Relaxed structures: Al4Zr2C5

The amount of Hg in Al4Zr2C5 was varied, by putting it in place of one Al atom (site 1 of 2) in cells of 33 and 11 atoms. In each cell the atoms and the lattice relaxed.

Hg substituting for Al (site 1 of 2) in Al4Zr2C5 (R-3m), 8.33% Hg, relaxed in r2SCAN (VASP):
33
Lattice="5.0426 -2.9114 0.0005 -0.0003 5.8223 -0.0003 -1.6798 0.9698 13.8765" pbc="T T T"
Zr 0.008 0.004 0.024
Zr 3.354 0.005 0.024
Zr 1.681 2.902 0.024
C -0.001 1.942 1.387
C 3.364 1.941 1.387
C 1.681 4.849 1.387
Zr 1.685 0.968 2.735
Zr 0 3.886 2.731
Zr 3.358 3.879 2.731
C 3.352 0.005 4.141
C 1.69 2.916 4.141
C 0 5.812 4.141
Al 1.681 -0.971 5.047
Al -0.001 1.941 4.966
Al 3.362 1.941 5.047
C 0 1.941 6.871
C 1.681 -0.971 7.021
C 3.362 1.94 7.021
Al 0 0.039 7.283
Al 3.395 -0.02 7.283
Al 1.648 2.891 7.283
Al 1.681 -0.971 9.126
Al 3.362 1.941 9.126
Hg -0.001 1.941 9.47
C 3.182 0.103 9.653
C 1.86 3.014 9.652
C 0 5.615 9.652
Al 3.309 0.03 11.608
Al 1.737 2.941 11.607
Al 0.002 5.759 11.607
C 1.683 -0.972 12.524
C 0.002 1.939 12.514
C 3.363 1.94 12.524

Hg substituting for Al (site 1 of 2) in Al4Zr2C5 (R-3m), 8.33% Hg, relaxed in PBEsol (VASP):
33
Lattice="5.0233 -2.9003 -0.0001 -0.0003 5.7999 0 -1.6745 0.9668 13.8321" pbc="T T T"
Zr 0.006 0.003 0.04
Zr 3.342 0.004 0.04
Zr 1.675 2.893 0.04
C -0.002 1.934 1.387
C 3.351 1.934 1.385
C 1.674 4.831 1.386
Zr 1.678 0.964 2.714
Zr 0 3.872 2.712
Zr 3.344 3.864 2.712
C 3.339 0.005 4.114
C 1.684 2.905 4.114
C 0 5.789 4.114
Al 0 1.933 4.923
Al 1.675 -0.967 5.006
Al 3.349 1.933 5.006
C 0 1.933 6.837
C 1.675 -0.967 6.99
C 3.349 1.933 6.99
Al 0 0.037 7.233
Al 3.381 -0.019 7.235
Al 1.642 2.881 7.233
Al 1.674 -0.967 9.102
Al 3.348 1.934 9.102
Hg -0.001 1.934 9.418
C 3.182 0.096 9.637
C 1.84 2.996 9.638
C -0.001 5.608 9.638
Al 3.303 0.026 11.6
Al 1.719 2.926 11.6
Al 0 5.748 11.6
C 1.674 -0.967 12.508
C 0 1.933 12.491
C 3.348 1.933 12.508

Hg substituting for Al (site 1 of 2) in Al4Zr2C5 (R-3m), 25% Hg, relaxed in r2SCAN (VASP):
11
Lattice="-1.6723 2.8965 0 3.3445 0 0 -1.6723 -0.9655 -14.7657" pbc="T T T"
Zr 0 1.931 -14.561
C -1.672 0.965 -13.199
Zr 0 0 -11.889
C 0 1.931 -10.379
Al -1.672 0.965 -9.619
C -1.672 0.965 -7.618
Al 0 1.931 -7.584
Hg 1.672 0.965 -5.124
C 0 1.931 -4.053
Al 0 1.931 -2.078
C 1.672 0.965 -1.219

Hg substituting for Al (site 1 of 2) in Al4Zr2C5 (R-3m), 25% Hg, relaxed in PBEsol (VASP):
11
Lattice="-1.666 2.8855 0 3.3319 0 0 -1.666 -0.9618 -14.6493" pbc="T T T"
Zr 0 1.924 -14.444
C -1.666 0.962 -13.099
Zr 0 0 -11.798
C 0 1.924 -10.315
Al -1.666 0.962 -9.549
C -1.666 0.962 -7.542
Al 0 1.924 -7.493
Hg 1.666 0.962 -5.096
C 0 1.924 -4.039
Al 0 1.924 -2.061
C 1.666 0.962 -1.199
